Relaxed structures: Y2TaNbO8

One point defect at a time was put into Y2TaNbO8: Y vacancy (site 1 of 2); Nb-on-Y antisite (site 1 of 2). The perfect cell has 24 atoms. Its lattice was held, and the atoms relaxed.

A neutral Y vacancy (site 1 of 2) in Y2TaNbO8 (P2), 24-atom cell, spin-polarized, relaxed in PBEsol (Quantum ESPRESSO):
23
Lattice="4.4888 0 5.257 -5.0975 -5.4037 -0.0099 5.0975 -5.4037 0.0099" pbc="T T T"
Y 1.042 -1.284 0.002
Ta -1.544 -3.79 0.068
O 4.851 -4.958 0.757
O -0.463 -5.002 0.939
O 2.241 -3.011 1.15
O 2.292 -8.47 1.362
O -0.418 -2.377 1.39
O -0.606 -7.886 1.457
O -3.042 -5.83 1.818
O 2.357 -5.662 1.926
Nb 3.286 -7.156 2.631
Y 0.773 -4.123 2.6
Nb 3.286 -1.541 2.631
Y 5.799 -4.123 2.661
O 4.215 -5.662 3.335
O -0.581 -5.83 3.424
O 2.081 -2.482 3.794
O 4.28 -8.47 3.899
O 1.893 -7.781 3.861
O 4.331 -3.011 4.111
O 7.035 -5.002 4.322
O 1.721 -4.958 4.504
Ta 3.019 -9.194 5.183
